Relaxed structures: CdZn3O4

In CdZn3O4, every O atom was replaced by S or Se. Each began in the structure of CdZn3O4, and the atoms and the lattice relaxed within its symmetry.

CdZn3S4 (Amm2), relaxed in PBEsol (VASP):
{"group": "Amm2", "cell": {"a": 3.878, "b": 9.303, "c": 9.609}, "sites": [["Cd", "2b", 0.5, 0, 0.175], ["S", "2a", 0, 0, 0.3313], ["S", "2a", 0, 0, 0.6876], ["S", "4e", 0.5, 0.1914, 0.9873], ["Zn", "2b", 0.5, 0, 0.8218], ["Zn", "4d", 0, 0.1745, 0.5048]]}

CdZn3Se4 (Amm2), relaxed in PBEsol (VASP):
{"group": "Amm2", "cell": {"a": 4.073, "b": 9.794, "c": 10.071}, "sites": [["Cd", "2b", 0.5, 0, 0.1741], ["Se", "2a", 0, 0, 0.3301], ["Se", "2a", 0, 0, 0.6872], ["Se", "4e", 0.5, 0.1907, 0.9883], ["Zn", "2b", 0.5, 0, 0.8225], ["Zn", "4d", 0, 0.1741, 0.5047]]}
